Relaxed structures: MoN

In MoN, one Mo atom in 16 (site 2 of 2) was replaced by Mn or Nb. All runs used one cell of 32 atoms, in which the atoms and the lattice relaxed.

Mn substituting for Mo (site 2 of 2) in MoN (P63/mmc), 1 in 16, spin-polarized, relaxed in PBE (VASP):
{"group": "P-3m1", "cell": {"a": 5.716, "c": 11.381}, "sites": [["Mn", "1b", 0, 0, 0.5], ["Mo", "1a", 0, 0, 0], ["Mo", "2c", 0, 0, 0.2528], ["Mo", "3e", 0, 0.5, 0], ["Mo", "3f", 0, 0.5, 0.5], ["Mo", "6i", 0.0028, 0.5014, 0.2502], ["N", "2d", "1/3", "2/3", 0.6283], ["N", "2d", "1/3", "2/3", 0.8703], ["N", "6i", 0.1666, 0.3332, 0.1295], ["N", "6i", 0.1678, 0.3356, 0.3701]]}
